Trigonal Ti2Cr2C3 from first principles

The starting structure is that of Nb4C3 (R3m), with Nb replaced by equal parts of Ti and Cr in one ordered arrangement.

VASP relaxed the cell in PBEsol, with PBE PAW potentials (C, Ti_sv, Cr_pv), a 520 eV cutoff, Gaussian smearing of 0.1 eV. That geometry also served for r2SCAN (VASP) and mBEEF (VASP). A copy was also relaxed with the machine-learned potential MACE-MPA-0.

Computing times, on virtual CPUs of a shared Intel Xeon server
Method | k-points | One run
PBEsol (VASP) | 15×15×15 | 4.4 min on 12 CPUs
r2SCAN (VASP) | 15×15×15 | 12 min on 8 CPUs
mBEEF (VASP) | 15×15×15 | 11 min on 8 CPUs
RPA@r2SCAN (VASP) | n/a | 75 min on 16 CPUs
MACE-MPA-0 | n/a | under 1 s on 1 CPU
One run is the wall time to compute the 7-atom cell from scratch, at fixed geometry with those k-points, plus any analysis of its bands, orbitals and charges, which differs between methods. The RPA's time for a cell covers about twenty starts of its program, on the primitive cell and several k-meshes, which count as one run.

The formation energy's elemental references include diamond-cubic C. mBEEF is a meta-GGA that was fitted to molecules, solids and adsorption together. The density of states is a broadened average over interpolated bands, and can be 20% or more from the value at the Fermi level itself. The spins were started parallel, and another order may lie lower. A review of the runs doubts the formation energy from RPA@r2SCAN (VASP), as a missing or small moment may come from starting with too little spin, or none.

The crystal is trigonal (R3m). Its primitive cell in POSCAR format:
Ti2Cr2C3
1.0
-1.4863 2.5744 0
1.4863 2.5744 0
-1.4863 -0.8581 -9.1098
C Ti Cr
3 2 2
Direct
0.4981 0.0038 0.5057
0.0083 0.9834 0.9752
0.9127 0.1746 0.2619
0.6243 0.7514 0.1272
0.7917 0.4166 0.6249
0.3725 0.255 0.8825
0.2075 0.5851 0.3776

Property | Method and value
Formation energy (eV/atom) | PBEsol gives −0.382, MACE-MPA-0 gives −0.423
Spin moment per atom (μB) | PBEsol gives 0.03, r2SCAN gives 0.35, mBEEF gives 0.42
Volume per atom (Å³) | PBEsol gives 9.96, MACE-MPA-0 gives 9.97
Bulk modulus (GPa) | MACE-MPA-0 gives 204
Density of states at E_F (states/eV per atom) | PBEsol gives 0.69, r2SCAN gives 0.63, mBEEF gives 0.64

It has no band gap in PBEsol, and the states at the Fermi level are mainly Cr d and Ti d.

At 0 K, MACE-MPA-0 finds no imaginary vibration in a supercell of 28 atoms. The RPA's numerical error is about 5 meV per atom in a crystal with a clear gap and 15 in one without, or at times three times that, so it doesn't resolve smaller differences. Its formation energies count from magnetic elements whose own energies can be 0.1 to 0.2 eV per atom off. In RPA@r2SCAN (VASP), at the PBEsol geometry and so with some strain energy, this crystal's formation energy from the elements is −0.333 eV/atom.